Relaxed structures: Pb3Cd2S4Se

In Pb3Cd2S4Se, every Cd atom was replaced by Zn or Hg. Each began in the structure of Pb3Cd2S4Se, and the atoms and the lattice relaxed within its symmetry.

Pb3Cd2S4Se (R3m), unstable to distortion according to a learned potential, relaxed in PBEsol (VASP):
{"group": "R3m", "cell": {"a": 4.057, "c": 49.837}, "sites": [["Cd", "3a", 0, 0, 0.6055], ["Cd", "3a", 0, 0, 0.9981], ["Pb", "3a", 0, 0, 0.2028], ["Pb", "3a", 0, 0, 0.3954], ["Pb", "3a", 0, 0, 0.7991], ["S", "3a", 0, 0, 0.0969], ["S", "3a", 0, 0, 0.3013], ["S", "3a", 0, 0, 0.5006], ["S", "3a", 0, 0, 0.6929], ["Se", "3a", 0, 0, 0.9073]]}

Pb3Zn2S4Se (R3m), unstable to distortion according to a learned potential, relaxed in PBEsol (VASP):
{"group": "R3m", "cell": {"a": 3.915, "c": 49.897}, "sites": [["Pb", "3a", 0, 0, 0.1997], ["Pb", "3a", 0, 0, 0.6065], ["Pb", "3a", 0, 0, 0.793], ["S", "3a", 0, 0, 0.3139], ["S", "3a", 0, 0, 0.4991], ["S", "3a", 0, 0, 0.7009], ["S", "3a", 0, 0, 0.906], ["Se", "3a", 0, 0, 0.089], ["Zn", "3a", 0, 0, 0.0015], ["Zn", "3a", 0, 0, 0.3905]]}

Pb3Zn2S4Se (R3m), held on the lattice of Pb3Cd2S4Se, relaxed in PBEsol (VASP):
{"group": "R3m", "cell": {"a": 4.058, "c": 49.837}, "sites": [["Pb", "3a", 0, 0, 0.2078], ["Pb", "3a", 0, 0, 0.3953], ["Pb", "3a", 0, 0, 0.8016], ["S", "3a", 0, 0, 0.0927], ["S", "3a", 0, 0, 0.2964], ["S", "3a", 0, 0, 0.499], ["S", "3a", 0, 0, 0.6845], ["Se", "3a", 0, 0, 0.9085], ["Zn", "3a", 0, 0, 0.0019], ["Zn", "3a", 0, 0, 0.6122]]}
